Relaxed structures: Mg4Pt2PdAg

In Mg4Pt2PdAg, every Ag atom was replaced by Cu, Zn, In or Au. Each began in the structure of Mg4Pt2PdAg, and the atoms and the lattice relaxed within its symmetry.

Mg4Pt2PdAg (R-3m), relaxed in PBEsol (our DFT code):
{"group": "R-3m", "cell": {"a": 4.478, "c": 21.969}, "sites": [["Ag", "3b", 0, 0, 0.5], ["Mg", "6c", 0, 0, 0.1228], ["Mg", "6c", 0, 0, 0.3729], ["Pd", "3a", 0, 0, 0], ["Pt", "6c", 0, 0, 0.2493]]}

Mg4Pt2PdAg (R-3m), relaxed in LDA (VASP):
{"group": "R-3m", "cell": {"a": 4.432, "c": 21.741}, "sites": [["Ag", "3b", 0, 0, 0.5], ["Mg", "6c", 0, 0, 0.1229], ["Mg", "6c", 0, 0, 0.373], ["Pd", "3a", 0, 0, 0], ["Pt", "6c", 0, 0, 0.2494]]}

Mg4Pt2PdAg (R-3m), relaxed in SOGGA11 (VASP):
{"group": "R-3m", "cell": {"a": 4.549, "c": 22.327}, "sites": [["Ag", "3b", 0, 0, 0.5], ["Mg", "6c", 0, 0, 0.1223], ["Mg", "6c", 0, 0, 0.3726], ["Pd", "3a", 0, 0, 0], ["Pt", "6c", 0, 0, 0.2493]]}

Mg4Pt2PdAg (R-3m), relaxed in r2SCAN+rVV10+SOC (our DFT code):
{"group": "R-3m", "cell": {"a": 4.473, "c": 21.947}, "sites": [["Ag", "3b", 0, 0, 0.5], ["Mg", "6c", 0, 0, 0.1228], ["Mg", "6c", 0, 0, 0.3729], ["Pd", "3a", 0, 0, 0], ["Pt", "6c", 0, 0, 0.2494]]}

Mg4Pt2PdAg (R-3m), relaxed in HSE06 (our DFT code):
{"group": "R-3m", "cell": {"a": 4.51, "c": 22.113}, "sites": [["Ag", "3b", 0, 0, 0.5], ["Mg", "6c", 0, 0, 0.1222], ["Mg", "6c", 0, 0, 0.3726], ["Pd", "3a", 0, 0, 0], ["Pt", "6c", 0, 0, 0.2491]]}

Mg4Pt2PdAg (R-3m), relaxed in HISS (our DFT code):
{"group": "R-3m", "cell": {"a": 4.507, "c": 22.102}, "sites": [["Ag", "3b", 0, 0, 0.5], ["Mg", "6c", 0, 0, 0.1221], ["Mg", "6c", 0, 0, 0.3725], ["Pd", "3a", 0, 0, 0], ["Pt", "6c", 0, 0, 0.249]]}

Mg4Pt2PdCu (R-3m), relaxed in PBEsol (our DFT code):
{"group": "R-3m", "cell": {"a": 4.423, "c": 21.704}, "sites": [["Cu", "3b", 0, 0, 0.5], ["Mg", "6c", 0, 0, 0.1251], ["Mg", "6c", 0, 0, 0.375], ["Pd", "3a", 0, 0, 0], ["Pt", "6c", 0, 0, 0.2489]]}

Mg4Pt2PdCu (R-3m), relaxed in SOGGA11 (VASP):
{"group": "R-3m", "cell": {"a": 4.49, "c": 22.03}, "sites": [["Cu", "3b", 0, 0, 0.5], ["Mg", "6c", 0, 0, 0.1248], ["Mg", "6c", 0, 0, 0.3746], ["Pd", "3a", 0, 0, 0], ["Pt", "6c", 0, 0, 0.2488]]}

Mg4Pt2PdCu (R-3m), relaxed in r2SCAN+rVV10+SOC (our DFT code):
{"group": "R-3m", "cell": {"a": 4.416, "c": 21.673}, "sites": [["Cu", "3b", 0, 0, 0.5], ["Mg", "6c", 0, 0, 0.1251], ["Mg", "6c", 0, 0, 0.375], ["Pd", "3a", 0, 0, 0], ["Pt", "6c", 0, 0, 0.2489]]}

Mg4Pt2PdCu (R-3m), relaxed in HSE06 (our DFT code):
{"group": "R-3m", "cell": {"a": 4.454, "c": 21.858}, "sites": [["Cu", "3b", 0, 0, 0.5], ["Mg", "6c", 0, 0, 0.1246], ["Mg", "6c", 0, 0, 0.3747], ["Pd", "3a", 0, 0, 0], ["Pt", "6c", 0, 0, 0.2486]]}

Mg4Pt2PdCu (R-3m), relaxed in HISS (our DFT code):
{"group": "R-3m", "cell": {"a": 4.45, "c": 21.846}, "sites": [["Cu", "3b", 0, 0, 0.5], ["Mg", "6c", 0, 0, 0.1246], ["Mg", "6c", 0, 0, 0.3747], ["Pd", "3a", 0, 0, 0], ["Pt", "6c", 0, 0, 0.2486]]}

Mg4Pt2PdZn (R-3m), relaxed in PBEsol (our DFT code):
{"group": "R-3m", "cell": {"a": 4.457, "c": 21.924}, "sites": [["Mg", "6c", 0, 0, 0.123], ["Mg", "6c", 0, 0, 0.3729], ["Pd", "3a", 0, 0, 0], ["Pt", "6c", 0, 0, 0.248], ["Zn", "3b", 0, 0, 0.5]]}

Mg4Pt2PdZn (R-3m), relaxed in SOGGA11 (VASP):
{"group": "R-3m", "cell": {"a": 4.528, "c": 22.267}, "sites": [["Mg", "6c", 0, 0, 0.1224], ["Mg", "6c", 0, 0, 0.3724], ["Pd", "3a", 0, 0, 0], ["Pt", "6c", 0, 0, 0.2477], ["Zn", "3b", 0, 0, 0.5]]}

Mg4Pt2PdZn (R-3m), relaxed in r2SCAN+rVV10+SOC (our DFT code):
{"group": "R-3m", "cell": {"a": 4.448, "c": 21.884}, "sites": [["Mg", "6c", 0, 0, 0.1231], ["Mg", "6c", 0, 0, 0.373], ["Pd", "3a", 0, 0, 0], ["Pt", "6c", 0, 0, 0.2479], ["Zn", "3b", 0, 0, 0.5]]}

Mg4Pt2PdZn (R-3m), relaxed in HSE06 (our DFT code):
{"group": "R-3m", "cell": {"a": 4.483, "c": 22.101}, "sites": [["Mg", "6c", 0, 0, 0.1224], ["Mg", "6c", 0, 0, 0.3722], ["Pd", "3a", 0, 0, 0], ["Pt", "6c", 0, 0, 0.2474], ["Zn", "3b", 0, 0, 0.5]]}

Mg4Pt2PdZn (R-3m), relaxed in HISS (our DFT code):
{"group": "R-3m", "cell": {"a": 4.478, "c": 22.07}, "sites": [["Mg", "6c", 0, 0, 0.1224], ["Mg", "6c", 0, 0, 0.3722], ["Pd", "3a", 0, 0, 0], ["Pt", "6c", 0, 0, 0.2473], ["Zn", "3b", 0, 0, 0.5]]}

Mg4Pt2PdIn (R-3m), relaxed in r2SCAN (our DFT code):
{"group": "R-3m", "cell": {"a": 4.552, "c": 22.467}, "sites": [["In", "3b", 0, 0, 0.5], ["Mg", "6c", 0, 0, 0.1175], ["Mg", "6c", 0, 0, 0.3689], ["Pd", "3a", 0, 0, 0], ["Pt", "6c", 0, 0, 0.2467]]}

Mg4Pt2PdIn (R-3m), relaxed in PBEsol (our DFT code):
{"group": "R-3m", "cell": {"a": 4.537, "c": 22.412}, "sites": [["In", "3b", 0, 0, 0.5], ["Mg", "6c", 0, 0, 0.1177], ["Mg", "6c", 0, 0, 0.3691], ["Pd", "3a", 0, 0, 0], ["Pt", "6c", 0, 0, 0.2471]]}

Mg4Pt2PdIn (R-3m), relaxed in SOGGA11 (VASP):
{"group": "R-3m", "cell": {"a": 4.606, "c": 22.813}, "sites": [["In", "3b", 0, 0, 0.5], ["Mg", "6c", 0, 0, 0.1165], ["Mg", "6c", 0, 0, 0.3684], ["Pd", "3a", 0, 0, 0], ["Pt", "6c", 0, 0, 0.2465]]}

Mg4Pt2PdIn (R-3m), relaxed in r2SCAN+rVV10+SOC (our DFT code):
{"group": "R-3m", "cell": {"a": 4.531, "c": 22.357}, "sites": [["In", "3b", 0, 0, 0.5], ["Mg", "6c", 0, 0, 0.1177], ["Mg", "6c", 0, 0, 0.3691], ["Pd", "3a", 0, 0, 0], ["Pt", "6c", 0, 0, 0.2468]]}

Mg4Pt2PdIn (R-3m), relaxed in HSE06 (our DFT code):
{"group": "R-3m", "cell": {"a": 4.561, "c": 22.576}, "sites": [["In", "3b", 0, 0, 0.5], ["Mg", "6c", 0, 0, 0.117], ["Mg", "6c", 0, 0, 0.3685], ["Pd", "3a", 0, 0, 0], ["Pt", "6c", 0, 0, 0.2463]]}

Mg4Pt2PdIn (R-3m), relaxed in HISS (our DFT code):
{"group": "R-3m", "cell": {"a": 4.557, "c": 22.524}, "sites": [["In", "3b", 0, 0, 0.5], ["Mg", "6c", 0, 0, 0.117], ["Mg", "6c", 0, 0, 0.3685], ["Pd", "3a", 0, 0, 0], ["Pt", "6c", 0, 0, 0.2459]]}

Mg4Pt2PdAu (R-3m), relaxed in PBEsol (our DFT code):
{"group": "R-3m", "cell": {"a": 4.475, "c": 21.935}, "sites": [["Au", "3b", 0, 0, 0.5], ["Mg", "6c", 0, 0, 0.1234], ["Mg", "6c", 0, 0, 0.3735], ["Pd", "3a", 0, 0, 0], ["Pt", "6c", 0, 0, 0.2501]]}

Mg4Pt2PdAu (R-3m), relaxed in LDA (VASP):
{"group": "R-3m", "cell": {"a": 4.432, "c": 21.725}, "sites": [["Au", "3b", 0, 0, 0.5], ["Mg", "6c", 0, 0, 0.1233], ["Mg", "6c", 0, 0, 0.3734], ["Pd", "3a", 0, 0, 0], ["Pt", "6c", 0, 0, 0.2501]]}

Mg4Pt2PdAu (R-3m), relaxed in SOGGA11 (VASP):
{"group": "R-3m", "cell": {"a": 4.529, "c": 22.195}, "sites": [["Au", "3b", 0, 0, 0.5], ["Mg", "6c", 0, 0, 0.1239], ["Mg", "6c", 0, 0, 0.3739], ["Pd", "3a", 0, 0, 0], ["Pt", "6c", 0, 0, 0.2503]]}

Mg4Pt2PdAu (R-3m), relaxed in r2SCAN+rVV10+SOC (our DFT code):
{"group": "R-3m", "cell": {"a": 4.466, "c": 21.892}, "sites": [["Au", "3b", 0, 0, 0.5], ["Mg", "6c", 0, 0, 0.1235], ["Mg", "6c", 0, 0, 0.3736], ["Pd", "3a", 0, 0, 0], ["Pt", "6c", 0, 0, 0.2501]]}

Mg4Pt2PdAu (R-3m), relaxed in HSE06 (our DFT code):
{"group": "R-3m", "cell": {"a": 4.502, "c": 22.047}, "sites": [["Au", "3b", 0, 0, 0.5], ["Mg", "6c", 0, 0, 0.1228], ["Mg", "6c", 0, 0, 0.3732], ["Pd", "3a", 0, 0, 0], ["Pt", "6c", 0, 0, 0.2497]]}

Mg4Pt2PdAu (R-3m), relaxed in HISS (our DFT code):
{"group": "R-3m", "cell": {"a": 4.498, "c": 22.023}, "sites": [["Au", "3b", 0, 0, 0.5], ["Mg", "6c", 0, 0, 0.1227], ["Mg", "6c", 0, 0, 0.3731], ["Pd", "3a", 0, 0, 0], ["Pt", "6c", 0, 0, 0.2494]]}

Mg4Pt2PdIn (R-3m), held on the lattice of Mg4Pt2PdAg, relaxed in r2SCAN (our DFT code):
{"group": "R-3m", "cell": {"a": 4.494, "c": 22.05}, "sites": [["In", "3b", 0, 0, 0.5], ["Mg", "6c", 0, 0, 0.1181], ["Mg", "6c", 0, 0, 0.3692], ["Pd", "3a", 0, 0, 0], ["Pt", "6c", 0, 0, 0.2468]]}

Mg4Pt2PdIn (R-3m), held on the lattice of Mg4Pt2PdAg, relaxed in PBEsol (our DFT code):
{"group": "R-3m", "cell": {"a": 4.478, "c": 21.969}, "sites": [["In", "3b", 0, 0, 0.5], ["Mg", "6c", 0, 0, 0.1184], ["Mg", "6c", 0, 0, 0.3694], ["Pd", "3a", 0, 0, 0], ["Pt", "6c", 0, 0, 0.247]]}

Mg4Pt2PdIn (R-3m), held on the lattice of Mg4Pt2PdAg, relaxed in SOGGA11 (VASP):
{"group": "R-3m", "cell": {"a": 4.549, "c": 22.327}, "sites": [["In", "3b", 0, 0, 0.5], ["Mg", "6c", 0, 0, 0.1174], ["Mg", "6c", 0, 0, 0.3686], ["Pd", "3a", 0, 0, 0], ["Pt", "6c", 0, 0, 0.2464]]}

Mg4Pt2PdIn (R-3m), held on the lattice of Mg4Pt2PdAg, relaxed in r2SCAN+rVV10+SOC (our DFT code):
{"group": "R-3m", "cell": {"a": 4.473, "c": 21.948}, "sites": [["In", "3b", 0, 0, 0.5], ["Mg", "6c", 0, 0, 0.1183], ["Mg", "6c", 0, 0, 0.3694], ["Pd", "3a", 0, 0, 0], ["Pt", "6c", 0, 0, 0.2469]]}

Mg4Pt2PdIn (R-3m), held on the lattice of Mg4Pt2PdAg, relaxed in HSE06 (our DFT code):
{"group": "R-3m", "cell": {"a": 4.51, "c": 22.113}, "sites": [["In", "3b", 0, 0, 0.5], ["Mg", "6c", 0, 0, 0.1177], ["Mg", "6c", 0, 0, 0.3687], ["Pd", "3a", 0, 0, 0], ["Pt", "6c", 0, 0, 0.2463]]}

Mg4Pt2PdIn (R-3m), held on the lattice of Mg4Pt2PdAg, relaxed in HISS (our DFT code):
{"group": "R-3m", "cell": {"a": 4.507, "c": 22.102}, "sites": [["In", "3b", 0, 0, 0.5], ["Mg", "6c", 0, 0, 0.1177], ["Mg", "6c", 0, 0, 0.3687], ["Pd", "3a", 0, 0, 0], ["Pt", "6c", 0, 0, 0.246]]}
